Computed properties of HfZr2C2 (R-3m)

HfZr2C2 was modelled from HfTi2C2 (R-3m) by replacing Ti by Zr.

We optimised the atoms and lattice with plane-wave r2SCAN in our DFT code, keeping the symmetry. For comparison we relaxed it with PBEsol (our DFT code).

Computing times, on virtual CPUs of a shared AMD EPYC server
Method | k-points | One run
r2SCAN (our DFT code) | 13×13×13 | 63 s on 1 CPU
PBEsol (our DFT code) | 13×13×13 | 58 s on 1 CPU
LAK (VASP) | 13×13×13 | not given
r2SCAN-L (VASP) | 13×13×13 | not given
HSE06 (our DFT code) | 11×11×11 | 87 s on 12 CPUs
One run is the wall time to compute the 5-atom cell from scratch, at fixed geometry with those k-points, plus any analysis of its bands, orbitals and charges, which differs between methods.

The formation energy's elemental references include diamond-cubic C. The plasma energy is the unscreened one, from the bands' slopes on the Fermi surface, which was sampled on a fine grid of its own, and not on the k-mesh. It is not the plasmon's energy, which is shifted by transitions between bands. Among metals that have been measured, Drude fits to optical data mostly come within 10% of such values for simple and noble metals. They are up to about 40% lower for transition metals and their compounds, and lower still for strongly correlated ones. The mean over directions is a root mean square. Spin-orbit coupling can matter with Hf: in tests on metals with 5d elements, it lowered the plasma energy by 5% typically and 17% at most. The resistivity is only the part that phonons cause in a perfect, ordered crystal, by the Boltzmann equation with harmonic phonons and no thermal expansion. In tests, half of 74 compounds measured 1.1 to 2 times r2SCAN's value, or 1.2 to 2.1 times PBEsol's, in part from their defects. A quarter measured more, carbides often several times as much, and a few about a third less than was computed. Spin-orbit coupling is left out, and can matter with Hf: in tests with Ta, W, Re, Ir and Pt, leaving it out put the resistivity 4 to 36% low. The mean over directions is the inverse of the mean conductivity, and is near a polycrystal's value.

Trigonal, R-3m (No. 166, hexagonal axes), with a = 3.319 Å, c = 24.248 Å
C 6c (0, 0, 0.3897)
Zr 6c (0, 0, 0.2269)
Hf 3a (0, 0, 0)

Property | r2SCAN | PBEsol
Formation energy (eV/atom) | −0.919 | −0.820
Volume per atom (Å³) | 15.42 | 15.00
Resistivity from phonons at 300 K (mean over directions), in μΩ cm | 21.1 | 18.4
Drude plasma energy (mean over directions), in eV | 3.23 | 3.07

It has no band gap in r2SCAN, and the states at the Fermi level are mainly Zr d. It has none in HSE06 either.

At 0 K, r2SCAN finds no imaginary vibration in a supercell of 625 atoms.